Crystal record: Rb2BaZn2S4 (P1)

Rb2BaZn2S4 was modelled from Rb2CaZn2S4 (C2/m) by replacing Ca by Ba, then rearranging the Ba and Rb atoms into a pattern of space group P1.

How was it computed?
r2SCAN: meta-GGA DFT (VASP), gave the structure
HSE06: hybrid DFT (VASP), at the r2SCAN geometry

Computing times, on virtual CPUs of a shared Intel Xeon server
Method | k-points | One run
r2SCAN (VASP) | 3×3×3 | not given
r2SCAN (GPAW) | 3×3×3 | 10 min on 8 CPUs
HSE06 (VASP) | 2×2×2 | not given
One run is the wall time to compute the 18-atom cell from scratch, at fixed geometry with those k-points, plus any analysis of its bands, orbitals and charges, which differs between methods.

An atom moved by 1.1 Å as the cell relaxed, so its bonds may not be those that it was built with. The formation energy's elemental references include the S8 molecule.

Where are the atoms?
The crystal is triclinic (P1). Its primitive cell in POSCAR format:
Rb2BaZn2S4
1.0
0.0093 -8.1958 0.0105
8.3989 2.0405 -1.0267
-3.7852 -0.0064 8.0549
S Ba Rb Zn
8 2 4 4
Direct
0.1142 0.4443 0.1283
0.6094 0.4562 0.133
0.8853 0.5673 0.8599
0.3965 0.5596 0.8484
0.2405 0.9764 0.251
0.7504 0.9864 0.2552
0.7612 0.0432 0.7398
0.2598 0.0374 0.7357
0.9999 0.0016 0.9916
0.546 0.1802 0.5685
0.5047 0.0188 0.0057
0.0584 0.2455 0.5808
0.9439 0.7747 0.4086
0.4175 0.6643 0.4933
0.1791 0.6691 0.0397
0.6596 0.6787 0.0469
0.8344 0.351 0.9594
0.339 0.3452 0.9542

What does the calculation predict?
Method | Band gap (eV) | Formation energy (eV/atom) | Volume per atom (Å³) | Harmonic-mean electron mass (m_e)
r2SCAN | 2.36 | −1.402 | 29.05 | 0.335
HSE06 | 2.95 | n/a | n/a | n/a

In r2SCAN the gap is direct in this ordered cell; the valence edge is mainly S p; the conduction edge is mainly S s and Zn s.

What is known of its stability?
At 0 K, the machine-learned potential PET-MAD-S 1.6 finds no imaginary vibration at the zone centre. In r2SCAN another ordering, of space group P-1, lies 30 meV/atom lower.